Relaxed structures: ZrAgAl

A uniaxial stress strained ZrAgAl along [0001]. Positive strain is tensile. The atoms and the rest of the lattice relaxed, so that the only stress is the imposed one.

ZrAgAl (P-6m2), relaxed in SOGGA (VASP):
{"group": "P-6m2", "cell": {"a": 4.474, "c": 3.125}, "sites": [["Ag", "1d", "1/3", "2/3", 0.5], ["Al", "1f", "2/3", "1/3", 0.5], ["Zr", "1a", 0, 0, 0]]}

ZrAgAl (P-6m2), relaxed in AM05 (VASP):
{"group": "P-6m2", "cell": {"a": 4.484, "c": 3.129}, "sites": [["Ag", "1d", "1/3", "2/3", 0.5], ["Al", "1f", "2/3", "1/3", 0.5], ["Zr", "1a", 0, 0, 0]]}

ZrAgAl (P-6m2), relaxed in LAK (VASP):
{"group": "P-6m2", "cell": {"a": 4.581, "c": 3.217}, "sites": [["Ag", "1d", "1/3", "2/3", 0.5], ["Al", "1f", "2/3", "1/3", 0.5], ["Zr", "1a", 0, 0, 0]]}

ZrAgAl (P-6m2), relaxed in HSE06 (our DFT code):
{"group": "P-6m2", "cell": {"a": 4.524, "c": 3.157}, "sites": [["Ag", "1d", "1/3", "2/3", 0.5], ["Al", "1f", "2/3", "1/3", 0.5], ["Zr", "1a", 0, 0, 0]]}

ZrAgAl (P-6m2), relaxed in BLYP (SIESTA):
{"group": "P-6m2", "cell": {"a": 4.625, "c": 3.208}, "sites": [["Ag", "1d", "1/3", "2/3", 0.5], ["Al", "1f", "2/3", "1/3", 0.5], ["Zr", "1a", 0, 0, 0]]}

ZrAgAl (P-6m2), -1.5% uniaxial strain along [0001], relaxed in r2SCAN (our DFT code):
{"group": "P-6m2", "cell": {"a": 4.524, "c": 3.138}, "sites": [["Ag", "1d", "1/3", "2/3", 0.5], ["Al", "1f", "2/3", "1/3", 0.5], ["Zr", "1a", 0, 0, 0]]}

ZrAgAl (P-6m2), -1.5% uniaxial strain along [0001], relaxed in PBEsol (our DFT code):
{"group": "P-6m2", "cell": {"a": 4.501, "c": 3.093}, "sites": [["Ag", "1d", "1/3", "2/3", 0.5], ["Al", "1f", "2/3", "1/3", 0.5], ["Zr", "1a", 0, 0, 0]]}

ZrAgAl (P-6m2), -1.5% uniaxial strain along [0001], relaxed in SOGGA (VASP):
{"group": "P-6m2", "cell": {"a": 4.496, "c": 3.078}, "sites": [["Ag", "1d", "1/3", "2/3", 0.5], ["Al", "1f", "2/3", "1/3", 0.5], ["Zr", "1a", 0, 0, 0]]}

ZrAgAl (P-6m2), -1.5% uniaxial strain along [0001], relaxed in LAK (VASP):
{"group": "P-6m2", "cell": {"a": 4.603, "c": 3.168}, "sites": [["Ag", "1d", "1/3", "2/3", 0.5], ["Al", "1f", "2/3", "1/3", 0.5], ["Zr", "1a", 0, 0, 0]]}

ZrAgAl (P-6m2), -1.5% uniaxial strain along [0001], relaxed in HSE06 (our DFT code):
{"group": "P-6m2", "cell": {"a": 4.545, "c": 3.109}, "sites": [["Ag", "1d", "1/3", "2/3", 0.5], ["Al", "1f", "2/3", "1/3", 0.5], ["Zr", "1a", 0, 0, 0]]}

ZrAgAl (P-6m2), -1.5% uniaxial strain along [0001], relaxed in BLYP (SIESTA):
{"group": "P-6m2", "cell": {"a": 4.647, "c": 3.16}, "sites": [["Ag", "1d", "1/3", "2/3", 0.5], ["Al", "1f", "2/3", "1/3", 0.5], ["Zr", "1a", 0, 0, 0]]}

ZrAgAl (P-6m2), -0.75% uniaxial strain along [0001], relaxed in r2SCAN (our DFT code):
{"group": "P-6m2", "cell": {"a": 4.512, "c": 3.162}, "sites": [["Ag", "1d", "1/3", "2/3", 0.5], ["Al", "1f", "2/3", "1/3", 0.5], ["Zr", "1a", 0, 0, 0]]}

ZrAgAl (P-6m2), -0.75% uniaxial strain along [0001], relaxed in PBEsol (our DFT code):
{"group": "P-6m2", "cell": {"a": 4.49, "c": 3.117}, "sites": [["Ag", "1d", "1/3", "2/3", 0.5], ["Al", "1f", "2/3", "1/3", 0.5], ["Zr", "1a", 0, 0, 0]]}

ZrAgAl (P-6m2), -0.75% uniaxial strain along [0001], relaxed in SOGGA (VASP):
{"group": "P-6m2", "cell": {"a": 4.485, "c": 3.101}, "sites": [["Ag", "1d", "1/3", "2/3", 0.5], ["Al", "1f", "2/3", "1/3", 0.5], ["Zr", "1a", 0, 0, 0]]}

ZrAgAl (P-6m2), -0.75% uniaxial strain along [0001], relaxed in LAK (VASP):
{"group": "P-6m2", "cell": {"a": 4.592, "c": 3.193}, "sites": [["Ag", "1d", "1/3", "2/3", 0.5], ["Al", "1f", "2/3", "1/3", 0.5], ["Zr", "1a", 0, 0, 0]]}

ZrAgAl (P-6m2), -0.75% uniaxial strain along [0001], relaxed in HSE06 (our DFT code):
{"group": "P-6m2", "cell": {"a": 4.534, "c": 3.133}, "sites": [["Ag", "1d", "1/3", "2/3", 0.5], ["Al", "1f", "2/3", "1/3", 0.5], ["Zr", "1a", 0, 0, 0]]}

ZrAgAl (P-6m2), -0.75% uniaxial strain along [0001], relaxed in BLYP (SIESTA):
{"group": "P-6m2", "cell": {"a": 4.636, "c": 3.184}, "sites": [["Ag", "1d", "1/3", "2/3", 0.5], ["Al", "1f", "2/3", "1/3", 0.5], ["Zr", "1a", 0, 0, 0]]}

ZrAgAl (P-6m2), +0.75% uniaxial strain along [0001], relaxed in r2SCAN (our DFT code):
{"group": "P-6m2", "cell": {"a": 4.492, "c": 3.21}, "sites": [["Ag", "1d", "1/3", "2/3", 0.5], ["Al", "1f", "2/3", "1/3", 0.5], ["Zr", "1a", 0, 0, 0]]}

ZrAgAl (P-6m2), +0.75% uniaxial strain along [0001], relaxed in PBEsol (our DFT code):
{"group": "P-6m2", "cell": {"a": 4.468, "c": 3.164}, "sites": [["Ag", "1d", "1/3", "2/3", 0.5], ["Al", "1f", "2/3", "1/3", 0.5], ["Zr", "1a", 0, 0, 0]]}

ZrAgAl (P-6m2), +0.75% uniaxial strain along [0001], relaxed in SOGGA (VASP):
{"group": "P-6m2", "cell": {"a": 4.464, "c": 3.148}, "sites": [["Ag", "1d", "1/3", "2/3", 0.5], ["Al", "1f", "2/3", "1/3", 0.5], ["Zr", "1a", 0, 0, 0]]}

ZrAgAl (P-6m2), +0.75% uniaxial strain along [0001], relaxed in LAK (VASP):
{"group": "P-6m2", "cell": {"a": 4.57, "c": 3.241}, "sites": [["Ag", "1d", "1/3", "2/3", 0.5], ["Al", "1f", "2/3", "1/3", 0.5], ["Zr", "1a", 0, 0, 0]]}

ZrAgAl (P-6m2), +0.75% uniaxial strain along [0001], relaxed in HSE06 (our DFT code):
{"group": "P-6m2", "cell": {"a": 4.514, "c": 3.18}, "sites": [["Ag", "1d", "1/3", "2/3", 0.5], ["Al", "1f", "2/3", "1/3", 0.5], ["Zr", "1a", 0, 0, 0]]}

ZrAgAl (P-6m2), +0.75% uniaxial strain along [0001], relaxed in BLYP (SIESTA):
{"group": "P-6m2", "cell": {"a": 4.615, "c": 3.233}, "sites": [["Ag", "1d", "1/3", "2/3", 0.5], ["Al", "1f", "2/3", "1/3", 0.5], ["Zr", "1a", 0, 0, 0]]}

ZrAgAl (P-6m2), +1.5% uniaxial strain along [0001], relaxed in r2SCAN (our DFT code):
{"group": "P-6m2", "cell": {"a": 4.483, "c": 3.234}, "sites": [["Ag", "1d", "1/3", "2/3", 0.5], ["Al", "1f", "2/3", "1/3", 0.5], ["Zr", "1a", 0, 0, 0]]}

ZrAgAl (P-6m2), +1.5% uniaxial strain along [0001], relaxed in PBEsol (our DFT code):
{"group": "P-6m2", "cell": {"a": 4.459, "c": 3.188}, "sites": [["Ag", "1d", "1/3", "2/3", 0.5], ["Al", "1f", "2/3", "1/3", 0.5], ["Zr", "1a", 0, 0, 0]]}

ZrAgAl (P-6m2), +1.5% uniaxial strain along [0001], relaxed in SOGGA (VASP):
{"group": "P-6m2", "cell": {"a": 4.454, "c": 3.171}, "sites": [["Ag", "1d", "1/3", "2/3", 0.5], ["Al", "1f", "2/3", "1/3", 0.5], ["Zr", "1a", 0, 0, 0]]}

ZrAgAl (P-6m2), +1.5% uniaxial strain along [0001], relaxed in AM05 (VASP):
{"group": "P-6m2", "cell": {"a": 4.463, "c": 3.176}, "sites": [["Ag", "1d", "1/3", "2/3", 0.5], ["Al", "1f", "2/3", "1/3", 0.5], ["Zr", "1a", 0, 0, 0]]}

ZrAgAl (P-6m2), +1.5% uniaxial strain along [0001], relaxed in LAK (VASP):
{"group": "P-6m2", "cell": {"a": 4.561, "c": 3.265}, "sites": [["Ag", "1d", "1/3", "2/3", 0.5], ["Al", "1f", "2/3", "1/3", 0.5], ["Zr", "1a", 0, 0, 0]]}

ZrAgAl (P-6m2), +1.5% uniaxial strain along [0001], relaxed in HSE06 (our DFT code):
{"group": "P-6m2", "cell": {"a": 4.503, "c": 3.204}, "sites": [["Ag", "1d", "1/3", "2/3", 0.5], ["Al", "1f", "2/3", "1/3", 0.5], ["Zr", "1a", 0, 0, 0]]}

ZrAgAl (P-6m2), +1.5% uniaxial strain along [0001], relaxed in BLYP (SIESTA):
{"group": "P-6m2", "cell": {"a": 4.604, "c": 3.257}, "sites": [["Ag", "1d", "1/3", "2/3", 0.5], ["Al", "1f", "2/3", "1/3", 0.5], ["Zr", "1a", 0, 0, 0]]}

ZrAgAl (P-6m2), +1.5% uniaxial strain along [0001], other dimensions held, relaxed in r2SCAN (our DFT code):
{"group": "P-6m2", "cell": {"a": 4.502, "c": 3.234}, "sites": [["Ag", "1d", "1/3", "2/3", 0.5], ["Al", "1f", "2/3", "1/3", 0.5], ["Zr", "1a", 0, 0, 0]]}

ZrAgAl (P-6m2), +1.5% uniaxial strain along [0001], other dimensions held, relaxed in PBEsol (our DFT code):
{"group": "P-6m2", "cell": {"a": 4.479, "c": 3.188}, "sites": [["Ag", "1d", "1/3", "2/3", 0.5], ["Al", "1f", "2/3", "1/3", 0.5], ["Zr", "1a", 0, 0, 0]]}

ZrAgAl (P-6m2), +1.5% uniaxial strain along [0001], other dimensions held, relaxed in SOGGA (VASP):
{"group": "P-6m2", "cell": {"a": 4.474, "c": 3.171}, "sites": [["Ag", "1d", "1/3", "2/3", 0.5], ["Al", "1f", "2/3", "1/3", 0.5], ["Zr", "1a", 0, 0, 0]]}

ZrAgAl (P-6m2), +1.5% uniaxial strain along [0001], other dimensions held, relaxed in LAK (VASP):
{"group": "P-6m2", "cell": {"a": 4.581, "c": 3.265}, "sites": [["Ag", "1d", "1/3", "2/3", 0.5], ["Al", "1f", "2/3", "1/3", 0.5], ["Zr", "1a", 0, 0, 0]]}

ZrAgAl (P-6m2), +1.5% uniaxial strain along [0001], other dimensions held, relaxed in HSE06 (our DFT code):
{"group": "P-6m2", "cell": {"a": 4.524, "c": 3.204}, "sites": [["Ag", "1d", "1/3", "2/3", 0.5], ["Al", "1f", "2/3", "1/3", 0.5], ["Zr", "1a", 0, 0, 0]]}

ZrAgAl (P-6m2), +1.5% uniaxial strain along [0001], other dimensions held, relaxed in BLYP (SIESTA):
{"group": "P-6m2", "cell": {"a": 4.626, "c": 3.257}, "sites": [["Ag", "1d", "1/3", "2/3", 0.5], ["Al", "1f", "2/3", "1/3", 0.5], ["Zr", "1a", 0, 0, 0]]}
